Relaxed structures: TiNi2Al

In TiNi2Al, every Ti atom was replaced by Ga, Mo or W. Each began in the structure of TiNi2Al, and the atoms and the lattice relaxed within its symmetry.

TiNi2Al (Fm-3m), relaxed in PW91 (GPAW):
{"group": "Fm-3m", "cell": {"a": 5.895}, "sites": [["Al", "4a", 0, 0, 0], ["Ni", "8c", 0.25, 0.25, 0.25], ["Ti", "4b", 0, 0, 0.5]]}

GaNi2Al (Fm-3m), relaxed in PBE (VASP):
{"group": "Fm-3m", "cell": {"a": 5.807}, "sites": [["Al", "4a", 0, 0, 0], ["Ga", "4b", 0, 0, 0.5], ["Ni", "8c", 0.25, 0.25, 0.25]]}

MoNi2Al (Fm-3m), unstable to distortion according to a learned potential, relaxed in PBE (VASP):
{"group": "Fm-3m", "cell": {"a": 5.908}, "sites": [["Al", "4a", 0, 0, 0], ["Mo", "4b", 0, 0, 0.5], ["Ni", "8c", 0.25, 0.25, 0.25]]}

WNi2Al (Fm-3m), relaxed in PBE (VASP):
{"group": "Fm-3m", "cell": {"a": 5.912}, "sites": [["Al", "4a", 0, 0, 0], ["Ni", "8c", 0.25, 0.25, 0.25], ["W", "4b", 0, 0, 0.5]]}

WNi2Al (Fm-3m), relaxed in PW91 (GPAW):
{"group": "Fm-3m", "cell": {"a": 5.913}, "sites": [["Al", "4a", 0, 0, 0], ["Ni", "8c", 0.25, 0.25, 0.25], ["W", "4b", 0, 0, 0.5]]}

WNi2Al (Fm-3m), held on the lattice of TiNi2Al, spin-polarized, relaxed in PBE (VASP):
{"group": "Fm-3m", "cell": {"a": 5.896}, "sites": [["Al", "4a", 0, 0, 0], ["Ni", "8c", 0.25, 0.25, 0.25], ["W", "4b", 0, 0, 0.5]]}
